Relaxed structures: ZrNbV4

In ZrNbV4, one Zr atom in 4 was replaced by Sc, Ti or Hf. All runs used one cell of 24 atoms, in which the atoms and the lattice relaxed.

ZrNbV4 (F-43m), relaxed in PBEsol (VASP):
{"group": "F-43m", "cell": {"a": 7.16}, "sites": [["Nb", "4d", 0.25, 0.25, 0.75], ["V", "16e", 0.1251, 0.1251, 0.3749], ["Zr", "4a", 0, 0, 0]]}

ZrNbV4 (F-43m), relaxed in mBEEF (VASP):
{"group": "F-43m", "cell": {"a": 7.179}, "sites": [["Nb", "4d", 0.25, 0.25, 0.75], ["V", "16e", 0.1251, 0.1251, 0.3749], ["Zr", "4a", 0, 0, 0]]}

Sc substituting for Zr in ZrNbV4 (F-43m), 1 in 4, relaxed in r2SCAN (VASP):
{"group": "P-43m", "cell": {"a": 7.228}, "sites": [["Nb", "4e", 0.2508, 0.2508, 0.7492], ["Sc", "1a", 0, 0, 0], ["V", "4e", 0.3745, 0.3745, 0.3745], ["V", "12i", 0.1246, 0.1246, 0.3741], ["Zr", "3c", 0, 0.5, 0.5]]}

Sc substituting for Zr in ZrNbV4 (F-43m), 1 in 4, relaxed in PBEsol (VASP):
{"group": "P-43m", "cell": {"a": 7.157}, "sites": [["Nb", "4e", 0.2503, 0.2503, 0.7497], ["Sc", "1a", 0, 0, 0], ["V", "4e", 0.3746, 0.3746, 0.3746], ["V", "12i", 0.1245, 0.1245, 0.3739], ["Zr", "3c", 0, 0.5, 0.5]]}

Sc substituting for Zr in ZrNbV4 (F-43m), 1 in 4, relaxed in mBEEF (VASP):
{"group": "P-43m", "cell": {"a": 7.178}, "sites": [["Nb", "4e", 0.2505, 0.2505, 0.7495], ["Sc", "1a", 0, 0, 0], ["V", "4e", 0.3749, 0.3749, 0.3749], ["V", "12i", 0.125, 0.125, 0.375], ["Zr", "3c", 0, 0.5, 0.5]]}

Ti substituting for Zr in ZrNbV4 (F-43m), 1 in 4, relaxed in r2SCAN (VASP):
{"group": "P-43m", "cell": {"a": 7.198}, "sites": [["Nb", "4e", 0.248, 0.248, 0.752], ["Ti", "1a", 0, 0, 0], ["V", "4e", 0.3739, 0.3739, 0.3739], ["V", "12i", 0.121, 0.121, 0.3678], ["Zr", "3c", 0, 0.5, 0.5]]}

Ti substituting for Zr in ZrNbV4 (F-43m), 1 in 4, relaxed in PBEsol (VASP):
{"group": "P-43m", "cell": {"a": 7.129}, "sites": [["Nb", "4e", 0.2478, 0.2478, 0.7522], ["Ti", "1a", 0, 0, 0], ["V", "4e", 0.3744, 0.3744, 0.3744], ["V", "12i", 0.1217, 0.1217, 0.3687], ["Zr", "3c", 0, 0.5, 0.5]]}

Hf substituting for Zr in ZrNbV4 (F-43m), 1 in 4, relaxed in r2SCAN (VASP):
{"group": "P-43m", "cell": {"a": 7.223}, "sites": [["Hf", "1a", 0, 0, 0], ["Nb", "4e", 0.2492, 0.2492, 0.7508], ["V", "4e", 0.3746, 0.3746, 0.3746], ["V", "12i", 0.1238, 0.1238, 0.3722], ["Zr", "3c", 0, 0.5, 0.5]]}

Hf substituting for Zr in ZrNbV4 (F-43m), 1 in 4, relaxed in PBEsol (VASP):
{"group": "P-43m", "cell": {"a": 7.155}, "sites": [["Hf", "1a", 0, 0, 0], ["Nb", "4e", 0.2494, 0.2494, 0.7506], ["V", "4e", 0.3748, 0.3748, 0.3748], ["V", "12i", 0.1241, 0.1241, 0.3729], ["Zr", "3c", 0, 0.5, 0.5]]}

Hf substituting for Zr in ZrNbV4 (F-43m), 1 in 4, relaxed in mBEEF (VASP) (doubtful: the pseudopotential, basis or grid may have caused an error):
{"group": "P-43m", "cell": {"a": 7.17}, "sites": [["Hf", "1a", 0, 0, 0], ["Nb", "4e", 0.2489, 0.2489, 0.7511], ["V", "4e", 0.3751, 0.3751, 0.3751], ["V", "12i", 0.1249, 0.1249, 0.3744], ["Zr", "3c", 0, 0.5, 0.5]]}
